Computed properties of TaAuCu (P4/nmm)

TaAuCu was derived from TaAgCu (P4/nmm) by replacing Ag by Au.

We optimised the atoms and lattice with plane-wave r2SCAN in VASP, keeping the symmetry. For comparison we relaxed it with the machine-learned potential PET-OMat-S.

Computing times, on virtual CPUs of a shared Intel Xeon server
Method | k-points | One run
r2SCAN (VASP) | 13×13×3 | not given
r2SCAN (GPAW) | 13×13×3 | 67 s on 6 CPUs
TM (VASP) | 13×13×3 | not given
PET-OMat-S | n/a | under 1 s on 1 CPU
One run is the wall time to compute the 6-atom cell from scratch, at fixed geometry with those k-points, plus any analysis of its bands, orbitals and charges, which differs between methods.

The density of states is a broadened average over interpolated bands, and can be 20% or more from the value at the Fermi level itself.

The crystal is tetragonal (P4/nmm). Its primitive cell in fractional coordinates:
a, b, c = 2.796, 2.796, 12.177 Å; α, β, γ = 90°, 90°, 90°
Cu 0.5 0 0.7464
Cu 0 0.5 0.2536
Au 0.5 0 0.4058
Au 0 0.5 0.5942
Ta 0.5 0 0.0935
Ta 0 0.5 0.9065

Method | Formation energy (eV/atom) | Volume per atom (Å³) | Density of states at E_F (states/eV per atom)
r2SCAN | −0.001 | 15.87 | 0.36
PET-OMat-S | 0.009 | 16.07 | n/a

It has no band gap in r2SCAN. The force field EAM has no result, as it relaxes the crystal to another structure.

At 0 K, PET-OMat-S finds almost no stiffness against one strain.